Relaxed structures: Ga4Al2PAs5

One point defect at a time was put into Ga4Al2PAs5: Al vacancy (site 1 of 2); Al vacancy (site 2 of 2); Ga vacancy (site 2 of 4). The perfect cell has 24 atoms. Its lattice was held, and the atoms relaxed.

Ga4Al2PAs5 (Pm), relaxed in PBEsol (VASP):
{"group": "Pm", "cell": {"a": 5.617, "b": 3.986, "c": 11.957, "beta": 90.01}, "sites": [["Al", "1a", 0.998, 0, 0.3334], ["Al", "1b", 0.4982, 0.5, 0.1652], ["As", "1a", 0.7499, 0, 0.503], ["As", "1a", 0.751, 0, 0.1635], ["As", "1b", 0.2496, 0.5, 0.6701], ["As", "1b", 0.2498, 0.5, 0.9964], ["As", "1b", 0.2499, 0.5, 0.3338], ["Ga", "1a", 0.9964, 0, 0.6729], ["Ga", "1a", 0.9969, 0, 0.993], ["Ga", "1b", 0.4976, 0.5, 0.5022], ["Ga", "1b", 0.5135, 0.5, 0.8332], ["P", "1a", 0.7491, 0, 0.8331]]}

Ga4Al2PAs5 (Pm), relaxed in PBEsol+D3 (GPAW):
{"group": "Pm", "cell": {"a": 5.609, "b": 3.981, "c": 11.945, "beta": 90.0}, "sites": [["Al", "1a", 0.9978, 0, 0.3331], ["Al", "1b", 0.4981, 0.5, 0.1657], ["As", "1a", 0.7495, 0, 0.1643], ["As", "1a", 0.7507, 0, 0.5021], ["As", "1b", 0.2484, 0.5, 0.3331], ["As", "1b", 0.2503, 0.5, 0.6699], ["As", "1b", 0.2508, 0.5, 0.9974], ["Ga", "1a", 0.997, 0, 0.6721], ["Ga", "1a", 0.9973, 0, 0.9943], ["Ga", "1b", 0.4976, 0.5, 0.5014], ["Ga", "1b", 0.513, 0.5, 0.8334], ["P", "1a", 0.7496, 0, 0.8333]]}

A neutral Al vacancy (site 1 of 2) in Ga4Al2PAs5 (Pm), 24-atom cell, relaxed in PBEsol (VASP):
23
Lattice="-5.6168 3.9855 0.0004 5.6168 3.9855 -0.0004 0.0008 -3.9855 -11.9568" pbc="T T T"
Ga 0.024 3.985 -11.859
P 1.393 0 -10.032
Ga -2.878 1.993 -9.964
Ga 2.739 1.993 -9.964
P -4.225 0 -9.891
Ga 0.027 0 -8.063
As -1.421 1.988 -7.969
As 4.196 1.998 -7.969
Ga 0.06 3.985 -7.875
As 1.426 0 -6.017
Ga -2.798 1.951 -5.906
Ga 2.818 2.034 -5.907
As 1.262 3.986 -5.658
Al -0.01 0 -3.985
As 4.359 1.832 -3.997
As -1.258 2.154 -3.997
As 1.255 3.986 -2.304
Al -2.807 1.95 -2.068
Al 2.81 2.035 -2.068
As -4.196 3.986 -1.951
Ga 0.06 3.986 -0.09
As -1.419 1.989 -0.001
As -1.419 5.982 -0.001

A neutral Al vacancy (site 1 of 2) in Ga4Al2PAs5 (Pm), 24-atom cell, relaxed in PBEsol+D3 (GPAW):
23
Lattice="-5.6085 3.9808 0.0001 5.6085 3.9808 -0.0001 0.0002 -3.9808 -11.9452" pbc="T T T"
Ga 0.024 3.981 -11.851
P 1.381 0 -10.044
Ga -2.873 1.99 -9.958
Ga 2.735 1.991 -9.958
P -4.23 0 -9.861
Ga 0.026 0 -8.056
As -1.429 1.983 -7.953
As 4.18 1.997 -7.954
Ga 0.05 3.981 -7.826
As 1.422 0 -6.006
Ga -2.797 1.941 -5.883
Ga 2.812 2.04 -5.883
As 1.235 3.981 -5.593
Al -0.002 0 -3.978
As 4.378 1.82 -3.988
As -1.23 2.161 -3.988
As 1.262 3.981 -2.349
Al -2.796 1.948 -2.082
Al 2.813 2.033 -2.082
As -4.178 3.981 -1.954
Ga 0.058 3.981 -0.135
As -1.425 1.986 -0.015
As -1.425 5.975 -0.015

A neutral Al vacancy (site 2 of 2) in Ga4Al2PAs5 (Pm), 24-atom cell, spin-polarized, relaxed in PBEsol (VASP):
23
Lattice="-5.6168 3.9855 0.0004 5.6168 3.9855 -0.0004 0.0008 -3.9855 -11.9568" pbc="T T T"
As -1.381 1.993 -11.91
Ga 2.748 1.993 -10.155
P -4.229 0.01 -10.005
P 1.388 -0.01 -10.005
Ga -2.879 1.993 -9.949
As 4.194 1.993 -8.102
Ga 0.037 0.003 -8.048
Ga 0.037 3.983 -8.048
As -1.428 1.993 -7.928
As 1.383 0.005 -5.971
Ga 2.837 1.993 -6.027
As 1.383 3.981 -5.971
Ga -2.752 1.993 -5.805
As 4.233 1.993 -3.998
Al 0.008 0.037 -3.891
Al 0.008 3.949 -3.891
As -1.531 1.993 -3.61
Al 2.803 1.993 -1.974
As -4.083 3.84 -1.946
As 1.534 4.131 -1.946
As -1.537 1.993 -0.342
Ga 0.017 0.04 -0.013
Ga 0.017 3.946 -0.013

A neutral Al vacancy (site 2 of 2) in Ga4Al2PAs5 (Pm), 24-atom cell, spin-polarized, relaxed in r2SCAN (VASP):
23
Lattice="-5.6244 3.985 0.0002 5.6244 3.985 -0.0002 0.0005 -3.985 -11.9601" pbc="T T T"
Ga 0.027 -3.957 -11.948
Ga 0.027 -0.028 -11.948
As -1.376 1.992 -11.912
Ga 2.748 1.992 -10.091
P -4.23 0.01 -9.989
P 1.395 -0.01 -9.99
Ga -2.879 1.992 -9.956
As 4.205 1.992 -8.068
Ga 0.027 0.003 -8.045
As -1.426 1.992 -7.957
Ga 0.027 3.982 -8.045
As 1.387 0.007 -5.985
Ga 2.83 1.992 -6.016
As 1.387 3.978 -5.985
Ga -2.777 1.992 -5.866
As 4.248 1.992 -4.002
Al 0.001 0.032 -3.929
Al 0.001 3.953 -3.929
As -1.504 1.992 -3.747
Al 2.858 1.992 -1.977
As -4.148 3.952 -1.961
As 1.476 4.018 -1.961
As -1.497 1.992 -0.197

A neutral Ga vacancy (site 2 of 4) in Ga4Al2PAs5 (Pm), 24-atom cell, spin-polarized, relaxed in PBEsol (VASP):
23
Lattice="-5.6168 3.9855 0.0004 5.6168 3.9855 -0.0004 0.0008 -3.9855 -11.9568" pbc="T T T"
As -1.362 -1.993 -11.897
Ga 0.067 0.014 -11.736
Ga 0.067 3.972 -11.736
As -1.453 1.993 -11.408
Ga 2.687 1.993 -9.951
P 1.588 -0.099 -9.94
P -4.029 0.099 -9.94
As -1.554 1.993 -8.592
Ga 0.025 0.041 -8.193
Ga 0.025 3.944 -8.193
As 4.25 1.993 -8.011
Ga -2.885 1.993 -6.263
As 1.353 0.045 -6.081
As 1.353 3.94 -6.081
Ga 2.86 1.993 -5.965
As -1.45 1.993 -4.154
Al 0.001 0.003 -3.98
Al 0.001 3.983 -3.98
As 4.179 1.993 -3.829
Al -2.754 1.993 -2
As -4.239 3.961 -1.899
As 1.378 4.01 -1.899
Al 2.784 1.993 -1.704

A neutral Ga vacancy (site 2 of 4) in Ga4Al2PAs5 (Pm), 24-atom cell, spin-polarized, relaxed in PBEsol+D3 (GPAW):
23
Lattice="-5.6085 3.9808 0.0001 5.6085 3.9808 -0.0001 0.0002 -3.9808 -11.9452" pbc="T T T"
As -1.367 -1.99 -11.896
Ga 0.074 0.007 -11.727
Ga 0.074 3.974 -11.727
As -1.444 1.99 -11.398
P 1.608 -0.129 -9.921
P -4.001 0.129 -9.921
Ga 2.684 1.99 -9.936
As -1.589 1.99 -8.624
Ga 0.012 0.05 -8.187
Ga 0.012 3.931 -8.187
As 4.24 1.99 -7.989
Ga -2.891 1.99 -6.271
As 1.339 0.05 -6.071
As 1.339 3.931 -6.071
Ga 2.857 1.99 -5.937
As -1.448 1.99 -4.16
Al 0.002 0.004 -3.972
Al 0.002 3.977 -3.972
As 4.179 1.99 -3.804
Al -2.745 1.99 -2.011
As -4.223 3.957 -1.904
As 1.385 4.004 -1.904
Al 2.784 1.99 -1.69

A neutral Ga vacancy (site 2 of 4) in Ga4Al2PAs5 (Pm), 24-atom cell, spin-polarized, relaxed in r2SCAN (VASP):
23
Lattice="-5.6244 3.985 0.0002 5.6244 3.985 -0.0002 0.0005 -3.985 -11.9601" pbc="T T T"
As -1.376 -1.992 -11.914
Ga 0.053 0.012 -11.766
Ga 0.053 3.973 -11.766
As -1.459 1.992 -11.475
P 1.548 -0.064 -9.958
P -4.077 0.064 -9.957
Ga 2.7 1.992 -9.958
As -1.5 1.992 -8.497
Ga 0.038 0.024 -8.169
Ga 0.038 3.961 -8.169
As 4.25 1.992 -8.012
Ga -2.86 1.992 -6.236
As 1.366 0.032 -6.062
As 1.366 3.953 -6.062
Ga 2.854 1.992 -5.972
As -1.44 1.992 -4.122
Al -0.001 0.001 -3.982
Al -0.001 3.984 -3.982
As 4.19 1.992 -3.847
Al -2.774 1.992 -1.998
As -4.242 3.964 -1.916
As 1.382 4.006 -1.916
Al 2.787 1.992 -1.737
